Relaxed structures: InB2Sb3

In InB2Sb3, every Sb atom was replaced by P or As. Each began in the structure of InB2Sb3, and the atoms and the lattice relaxed within its symmetry.

InB2Sb3 (P-6m2), unstable to distortion according to a learned potential, relaxed in PBE+D3(BJ) (GPAW):
{"group": "P-6m2", "cell": {"a": 3.703, "c": 22.676}, "sites": [["B", "1a", 0, 0, 0], ["B", "1b", 0, 0, 0.5], ["B", "2g", 0, 0, 0.3315], ["In", "2g", 0, 0, 0.2318], ["Sb", "1d", "1/3", "2/3", 0.5], ["Sb", "1e", "2/3", "1/3", 0], ["Sb", "2h", "1/3", "2/3", 0.1429], ["Sb", "2i", "2/3", "1/3", 0.3615]]}
